Relaxed structures: MoCSi

Biaxial strain was applied to MoCSi in the (001) plane. Positive strain is tensile. Indices refer to the conventional cell of the ordered crystal (I4mm). The atoms and the rest of the lattice relaxed, so that the only stress is the imposed one.

MoCSi (I4mm), relaxed in r2SCAN:
{"group": "I4mm", "cell": {"a": 2.954, "c": 8.609}, "sites": [["C", "2a", 0, 0, 0.6011], ["Mo", "2a", 0, 0, 0.0471], ["Si", "2a", 0, 0, 0.3518]]}

MoCSi (I4mm), +1% biaxial strain in the (001) plane, relaxed in r2SCAN:
{"group": "I4mm", "cell": {"a": 2.985, "c": 8.593}, "sites": [["C", "2a", 0, 0, 0.5959], ["Mo", "2a", 0, 0, 0.0495], ["Si", "2a", 0, 0, 0.3545]]}

MoCSi (I4mm), +1% biaxial strain in the (001) plane, relaxed in PBEsol:
{"group": "I4mm", "cell": {"a": 2.905, "c": 8.235}, "sites": [["C", "2a", 0, 0, 0.6268], ["Mo", "2a", 0, 0, 0.037], ["Si", "2a", 0, 0, 0.3362]]}

MoCSi (I4mm), +2% biaxial strain in the (001) plane, relaxed in r2SCAN:
{"group": "I4mm", "cell": {"a": 3.015, "c": 8.589}, "sites": [["C", "2a", 0, 0, 0.5898], ["Mo", "2a", 0, 0, 0.0528], ["Si", "2a", 0, 0, 0.3574]]}

MoCSi (I4mm), +2% biaxial strain in the (001) plane, relaxed in PBEsol:
{"group": "I4mm", "cell": {"a": 2.934, "c": 8.22}, "sites": [["C", "2a", 0, 0, 0.6232], ["Mo", "2a", 0, 0, 0.0379], ["Si", "2a", 0, 0, 0.339]]}

MoCSi (I4mm), +3% biaxial strain in the (001) plane, relaxed in r2SCAN:
{"group": "I4mm", "cell": {"a": 3.044, "c": 8.555}, "sites": [["C", "2a", 0, 0, 0.5888], ["Mo", "2a", 0, 0, 0.0534], ["Si", "2a", 0, 0, 0.3577]]}

MoCSi (I4mm), +3% biaxial strain in the (001) plane, relaxed in PBEsol:
{"group": "I4mm", "cell": {"a": 2.962, "c": 8.228}, "sites": [["C", "2a", 0, 0, 0.6179], ["Mo", "2a", 0, 0, 0.0396], ["Si", "2a", 0, 0, 0.3425]]}

MoCSi (I4mm), +3% biaxial strain in the (001) plane, other dimensions held, relaxed in r2SCAN:
{"group": "I4mm", "cell": {"a": 3.044, "c": 8.612}, "sites": [["C", "2a", 0, 0, 0.5881], ["Mo", "2a", 0, 0, 0.0538], ["Si", "2a", 0, 0, 0.3581]]}

MoCSi (I4mm), +3% biaxial strain in the (001) plane, other dimensions held, relaxed in PBEsol:
{"group": "I4mm", "cell": {"a": 2.962, "c": 8.266}, "sites": [["C", "2a", 0, 0, 0.6166], ["Mo", "2a", 0, 0, 0.0403], ["Si", "2a", 0, 0, 0.3431]]}
